Relaxed structures: Bi4Te3Se3

One point defect at a time was put into a sheet of Bi4Te3Se3: Te vacancy (3-fold site); Te-on-Se antisite (3-fold site). The perfect cell has 20 atoms. Its lattice was held, and the atoms relaxed.

A neutral Te vacancy (3-fold site) in a sheet of Bi4Te3Se3, 20-atom cell, relaxed in PBE (GPAW):
19
Lattice="0 -8.5988 0 7.4537 4.2994 0 0 0 20.4046" pbc="T T F"
Te 5.06 -4.299 6.506
Se 1.209 -6.448 6.692
Se 1.209 -2.151 6.692
Bi 2.522 -4.299 8.084
Bi 6.245 -1.836 8.149
Bi 6.245 1.836 8.149
Bi 2.196 0 8.392
Se 0.013 0 10.132
Te 3.769 -2.157 10.206
Se 7.446 0 10.194
Te 3.769 2.157 10.206
Bi 1.173 -6.488 12.144
Bi 1.173 -2.111 12.144
Bi 5.088 0 12.205
Bi 4.987 -4.299 12.331
Se 6.258 -2.14 13.763
Se 6.258 2.14 13.763
Te 2.451 -4.299 13.923
Te 2.478 0 13.895

A neutral Te-on-Se antisite (3-fold site) in a sheet of Bi4Te3Se3, 20-atom cell, relaxed in PBE (GPAW):
20
Lattice="0 -8.5988 0 7.4537 4.2994 0 0 0 20.4046" pbc="T T F"
Te 1.232 -6.449 6.364
Te 4.987 -4.297 6.499
Te 4.987 -0.002 6.499
Se 1.23 -2.15 6.641
Bi 2.424 -4.273 8.168
Bi 6.267 -2.15 8.244
Bi 2.424 -0.027 8.168
Bi 6.292 2.15 8.279
Te 3.724 -6.449 10.21
Te 3.732 -2.15 10.232
Se 7.451 0.006 10.213
Se 7.451 4.294 10.213
Bi 1.159 -6.449 12.193
Bi 5.046 -4.303 12.248
Bi 1.158 -2.15 12.186
Bi 5.046 0.004 12.248
Se 6.225 -2.15 13.785
Se 6.225 2.15 13.787
Te 2.465 -4.303 13.935
Te 2.465 0.004 13.935
